PbCd2Se3 (P-3m1)

This crystal was built from PbSn2Se3 (P-3m1) by replacing Sn by Cd.

Method
PBE: plane-wave DFT (VASP), gave the structure
HSE06: hybrid DFT (VASP), at the PBE geometry
LDA (VWN)+SOC: all-electron DFT (FLEUR), at the PBE geometry
PET-MAD-S 1.6: machine-learned potential, relaxed for itself

Computing times, on virtual CPUs of a shared server
Method | k-points | One run
PBE (VASP) | 7×7×2 | not given
LDA (VWN)+SOC (FLEUR) | 7×7×2 | 14 min on 1 CPU
r2SCAN (VASP) | 7×7×2 | not given
HSE06 (VASP) | 4×4×1 | not given
PET-MAD-S 1.6 | n/a | under 1 s on 1 CPU
One run is the wall time to compute the 6-atom cell from scratch, at fixed geometry with those k-points, plus any analysis of its bands, orbitals and charges, which differs between methods.

Structure
Trigonal, P-3m1 (No. 164), with a = 4.170 Å, c = 10.225 Å
Se 2d (1/3, 2/3, 0.1872), 1b (0, 0, 1/2)
Cd 2d (2/3, 1/3, 0.3414)
Pb 1a (0, 0, 0)

Cd has 6 Se at 2.88 to 2.90 Å; Pb has 6 Se at 3.08 Å.

Stability
At 0 K, PBE finds no imaginary vibration at the zone centre.

Properties
Property | Method and value
Band gap (eV) | PBE gives 0.11, HSE06 gives 0.73, LDA (VWN)+SOC gives 0.00
Formation energy (eV/atom) | PBE gives −0.508, PET-MAD-S 1.6 gives −0.665
Volume per atom (Å³) | PBE gives 25.67, PET-MAD-S 1.6 gives 24.97
Bulk modulus (GPa) | PBE gives 55, PET-MAD-S 1.6 gives 59
Shear modulus (GPa) | PBE gives 25, PET-MAD-S 1.6 gives 27
Debye temperature from elasticity (K) | PBE gives 208, PET-MAD-S 1.6 gives 216
Highest TO phonon at Γ (cm⁻¹) | PBE gives 152, PET-MAD-S 1.6 gives 163